Relaxed structures: HfZrTiO6

In HfZrTiO6, every Zr atom was replaced by Ge, Nb or Ta. Each began in the structure of HfZrTiO6, and the atoms and the lattice relaxed within its symmetry.

HfZrTiO6 (Imm2), unstable to distortion according to a learned potential, relaxed in r2SCAN (VASP):
{"group": "Imm2", "cell": {"a": 3.54, "b": 4.982, "c": 10.519}, "sites": [["Hf", "2a", 0, 0, 0.6647], ["O", "4d", 0, 0.244, 0.8368], ["O", "4d", 0, 0.248, 0.1615], ["O", "4d", 0, 0.2597, 0.5011], ["Ti", "2a", 0, 0, 0.0011], ["Zr", "2a", 0, 0, 0.3354]]}

HfZrTiO6 (Imm2), unstable to distortion according to a learned potential, relaxed in PBEsol (VASP):
{"group": "Imm2", "cell": {"a": 3.528, "b": 4.963, "c": 10.473}, "sites": [["Hf", "2a", 0, 0, 0.6647], ["O", "4d", 0, 0.2442, 0.837], ["O", "4d", 0, 0.2477, 0.1614], ["O", "4d", 0, 0.2602, 0.501], ["Ti", "2a", 0, 0, 0.001], ["Zr", "2a", 0, 0, 0.3354]]}

HfGeTiO6 (Imm2), unstable to distortion according to a learned potential, relaxed in PBEsol (VASP):
{"group": "Imm2", "cell": {"a": 3.48, "b": 4.872, "c": 10.218}, "sites": [["Ge", "2a", 0, 0, 0.3352], ["Hf", "2a", 0, 0, 0.6663], ["O", "4d", 0, 0.2408, 0.1695], ["O", "4d", 0, 0.2526, 0.4938], ["O", "4d", 0, 0.2578, 0.8384], ["Ti", "2a", 0, 0, 0.995]]}

HfTaTiO6 (Imm2), spin-polarized, unstable to distortion according to a learned potential, relaxed in PBEsol (VASP):
{"group": "Imm2", "cell": {"a": 3.504, "b": 4.931, "c": 10.435}, "sites": [["Hf", "2a", 0, 0, 0.6635], ["O", "4d", 0, 0.2457, 0.1693], ["O", "4d", 0, 0.2501, 0.4955], ["O", "4d", 0, 0.2575, 0.834], ["Ta", "2a", 0, 0, 0.337], ["Ti", "2a", 0, 0, 0.0019]]}

HfGeTiO6 (Imm2), held on the lattice of HfZrTiO6, relaxed in r2SCAN (VASP):
{"group": "Imm2", "cell": {"a": 3.54, "b": 4.982, "c": 10.519}, "sites": [["Ge", "2a", 0, 0, 0.333], ["Hf", "2a", 0, 0, 0.6655], ["O", "4d", 0, 0.2422, 0.1723], ["O", "4d", 0, 0.2506, 0.4946], ["O", "4d", 0, 0.2558, 0.8388], ["Ti", "2a", 0, 0, 0.9902]]}

HfGeTiO6 (Imm2), held on the lattice of HfZrTiO6, relaxed in PBEsol (VASP):
{"group": "Imm2", "cell": {"a": 3.528, "b": 4.963, "c": 10.473}, "sites": [["Ge", "2a", 0, 0, 0.3341], ["Hf", "2a", 0, 0, 0.6655], ["O", "4d", 0, 0.2421, 0.1706], ["O", "4d", 0, 0.2517, 0.4948], ["O", "4d", 0, 0.2554, 0.8388], ["Ti", "2a", 0, 0, 0.9921]]}
